Relaxed structures: MgCdZnO3

One point defect at a time was put into MgCdZnO3: Zn-on-Mg antisite; Cd-on-Mg antisite. The perfect cell has 24 atoms. Its lattice was held, and the atoms relaxed.

A neutral Zn-on-Mg antisite in MgCdZnO3 (P3m1), 24-atom cell, relaxed in PBE (VASP):
{"group": "P3m1", "cell": {"a": 6.281, "c": 7.808}, "sites": [["Cd", "1b", "1/3", "2/3", 0.0017], ["Cd", "3d", 0.3331, 0.1665, 0.9978], ["Mg", "3d", 0.5001, 0.0001, 0.6558], ["O", "1a", 0, 0, 0.1919], ["O", "1b", "1/3", "2/3", 0.5053], ["O", "1c", "2/3", "1/3", 0.8033], ["O", "3d", 0.1685, 0.3371, 0.8054], ["O", "3d", 0.3371, 0.1685, 0.5033], ["O", "3d", 0.5002, 0.0003, 0.1918], ["Zn", "1a", 0, 0, 0.6565], ["Zn", "1c", "2/3", "1/3", 0.3418], ["Zn", "3d", 0.1663, 0.3325, 0.3457]]}

A neutral Cd-on-Mg antisite in MgCdZnO3 (P3m1), 24-atom cell, relaxed in PBE (VASP):
{"group": "P3m1", "cell": {"a": 6.281, "c": 7.808}, "sites": [["Cd", "1a", 0, 0, 0.6556], ["Cd", "1b", "1/3", "2/3", 0.0072], ["Cd", "3d", 0.3343, 0.1671, 0.9991], ["Mg", "3d", 0.5001, 0.0002, 0.656], ["O", "1a", 0, 0, 0.193], ["O", "1b", "1/3", "2/3", 0.5049], ["O", "1c", "2/3", "1/3", 0.8031], ["O", "3d", 0.1756, 0.3512, 0.8127], ["O", "3d", 0.3507, 0.1754, 0.4967], ["O", "3d", 0.5003, 0.0005, 0.1914], ["Zn", "1c", "2/3", "1/3", 0.3398], ["Zn", "3d", 0.1675, 0.335, 0.3429]]}
